Relaxed structures: Ge3Si3N8

One point defect at a time was put into Ge3Si3N8: Ge vacancy (site 1 of 2); O interstitial. The perfect cell has 28 atoms. Its lattice was held, and the atoms relaxed.

A neutral Ge vacancy (site 1 of 2) in Ge3Si3N8 (C2), 28-atom cell, spin-polarized, relaxed in PBE (VASP):
27
Lattice="4.6882 0 4.6741 0 6.6858 0 -4.7696 0 4.7554" pbc="T T T"
N 0.787 1.539 1.168
N 1.142 5.218 1.544
Si -0.571 5.028 1.836
Si 0.507 1.627 2.914
N -1.199 1.908 3.172
N 1.424 3.015 3.503
N -0.845 4.825 3.571
N -3.391 6.476 3.551
N 0.957 0.181 3.711
N -3.599 3.626 3.889
Ge -1.794 3.345 4.122
Si -0.036 5.895 4.716
Ge 1.719 3.354 5.3
Ge -3.04 0.025 5.366
N 3.563 3.619 5.567
N -1.187 0.156 5.697
N -1.499 3.012 5.889
N 0.86 4.918 5.918
N 3.361 6.442 5.893
N 1.062 1.797 6.093
Si -0.642 1.635 6.521
Ge 2.318 0.756 6.991
Ge -2.365 4.105 7.119
Si 0.497 5.017 7.663
N -1.176 5.107 8.045
N -0.921 1.682 8.212
Si -0.091 2.592 9.396

A neutral O interstitial in Ge3Si3N8 (C2), 28-atom cell, relaxed in PBE (VASP):
29
Lattice="4.6882 0 4.6741 0 6.6858 0 -4.7696 0 4.7554" pbc="T T T"
N 0.81 1.702 1.024
N -1.321 6.418 1.335
N 1.126 5.102 1.42
Si -0.555 4.972 1.866
Ge -2.387 0.771 2.43
Ge 2.379 4.158 2.379
Si 0.43 1.944 2.701
O 1.05 0.431 2.886
N -1.187 1.905 3.266
N 1.36 3.133 3.524
N -0.909 4.861 3.591
N -3.345 6.429 3.613
N -3.643 3.567 3.797
N 1.284 6.494 4.117
Ge -1.844 3.356 4.184
Ge 3.106 6.638 4.221
Si -0.091 5.777 4.85
Ge 1.684 3.33 5.343
Ge -3.073 0.052 5.441
N 3.53 3.587 5.598
N -1.202 0.198 5.659
N -1.462 3.057 5.959
N 0.789 4.823 5.992
N 1.068 1.8 6.181
Si -0.64 1.627 6.511
Si 0.551 5.013 7.685
N -1.13 5.192 7.988
N -0.976 1.542 8.243
Si -0.14 2.635 9.332
